Relaxed structures: BaTiO3

One point defect at a time was put into strained BaTiO3: Ti vacancy; Ba vacancy. The perfect cell has 30 atoms. Its lattice was held, and the atoms relaxed.

BaTiO3 (P4mm), under -2.4% of biaxial strain in the (001) plane, relaxed in PBE (Quantum ESPRESSO):
{"group": "P4mm", "cell": {"a": 3.9, "c": 4.424}, "sites": [["Ba", "1a", 0, 0, 0.3941], ["O", "1b", 0.5, 0.5, 0.4748], ["O", "2c", 0, 0.5, 0.9452], ["Ti", "1b", 0.5, 0.5, 0.8806]]}

A neutral Ti vacancy in BaTiO3 (P4mm), under -2.4% of biaxial strain in the (001) plane, 30-atom cell, spin-polarized, relaxed in PBE (Quantum ESPRESSO):
29
Lattice="3.9004 -3.9004 4.4236 3.9004 3.9004 4.4236 -3.9004 0 8.8472" pbc="T T T"
Ba 1.926 -1.99 2.595
Ba 1.926 1.99 2.595
O 0.171 0 2.88
O -1.952 0 4.64
O 1.894 0 4.553
O 3.839 -1.858 4.681
O 3.839 1.858 4.681
Ti 3.914 0 4.804
Ti -0.041 0 4.897
O 3.849 0 6.637
O 0.078 0 6.733
Ba 2.044 -1.982 6.95
Ba 2.044 1.982 6.95
O 1.973 0 8.984
O 0.028 -1.928 9.08
O -1.745 0 9.109
O 5.638 0 9.103
O 0.028 1.928 9.08
O 3.888 -1.909 9.223
O 3.888 1.909 9.223
Ti 0.085 0 9.412
Ti 3.801 0 9.514
O 0.085 0 11.233
O 3.815 0 11.329
Ba 1.894 -2.069 11.59
Ba 1.894 2.069 11.59
O 1.946 0 13.465
Ti 3.89 0 13.664
O 3.87 0 15.428

A neutral Ba vacancy in BaTiO3 (P4mm), under -2.4% of biaxial strain in the (001) plane, 30-atom cell, spin-polarized, relaxed in PBE (Quantum ESPRESSO):
29
Lattice="3.9004 -3.9004 4.4236 3.9004 3.9004 4.4236 -3.9004 0 8.8472" pbc="T T T"
Ti -0.036 -0.016 0.552
O 0.038 0.052 2.298
Ba 1.862 -1.95 2.631
Ba 1.961 1.95 2.646
O 3.898 -1.95 4.642
O 1.942 -0.043 4.632
O 3.923 1.95 4.62
O -1.929 0.03 4.76
Ti 0.025 0.014 5.037
Ti 3.865 0.016 4.976
O 3.938 -0.052 6.722
O -0.008 -0.023 6.802
Ba 1.976 -1.95 7.102
O 0.002 -1.95 9.045
O 3.883 -1.95 9.096
O -1.964 -0.002 9.059
O 5.843 0.043 9.055
O -0.032 1.95 9.146
O 1.972 -0.03 9.183
O 3.925 1.95 9.196
Ti 0.029 0.015 9.325
Ti 3.926 -0.014 9.461
O -0.029 -0.026 11.113
O 3.893 0.023 11.226
Ba 1.984 -1.95 11.5
Ba 1.934 1.95 11.451
O 1.936 0.002 13.482
Ti 3.929 -0.015 13.748
O 3.872 0.026 15.537
